Tetragonal Cs3TaNb2O9 from first principles

This crystal was modelled from K3TaNb2O9 (Cm; itself made from KNbO3 by substitution) by replacing K by Rb, then replacing Rb by Cs.

Method
PBEsol: plane-wave DFT (VASP), gave the structure
HSE06@PBE: hybrid DFT (GPAW), at the PBEsol geometry
MACE-MPA-0+D3(BJ): machine-learned potential, relaxed for itself

Computing times, on virtual CPUs of a shared Intel Xeon server
Method | k-points | One run
PBEsol (VASP) | 6×6×2 | not given
rSCAN (Quantum ESPRESSO) | 6×6×2 | 7.9 min on 16 CPUs
HSE06@PBE (GPAW) | 3×3×1 | not given
MACE-MPA-0+D3(BJ) | n/a | under 1 s on 1 CPU
One run is the wall time to compute the 15-atom cell from scratch, at fixed geometry with those k-points, plus any analysis of its bands, orbitals and charges, which differs between methods.

The cell's proportions changed by 59% as it relaxed.

Structure
The crystal is tetragonal (P4mm). Its primitive cell in extended XYZ format, in Å:
15
Lattice="2.7016 -2.7016 0.0049 2.7016 2.7016 0.0049 -0.0327 0 18.1686" pbc="T T T"
O 3.91 -1.351 15.36
O 2.563 0 13.047
O 3.91 1.351 15.36
O 3.921 -1.351 9.281
O 2.574 0 6.985
O 3.921 1.351 9.281
O 3.931 -1.351 3.24
O 2.585 0 0.944
O 3.931 1.351 3.24
Cs 5.267 0 11.726
Cs 5.278 0 5.684
Cs 5.256 0 17.811
Nb 2.571 0 8.768
Nb 2.582 0 2.727
Ta 2.56 0 14.845

Properties
Property | Method and value
Band gap (eV) | PBEsol gives 1.54, HSE06@PBE gives 3.55
Formation energy (eV/atom) | PBEsol gives −2.589, MACE-MPA-0+D3(BJ) gives −2.607
Volume per atom (Å³) | PBEsol gives 17.68, MACE-MPA-0+D3(BJ) gives 18.68
Bulk modulus (GPa) | MACE-MPA-0+D3(BJ) gives 63
Harmonic-mean electron mass (m_e) | PBEsol gives 0.474

In PBEsol the gap is indirect; the valence edge is mainly O p; the conduction edge is mainly Nb d.

Stability
At 0 K, PBEsol finds no imaginary vibration at the zone centre.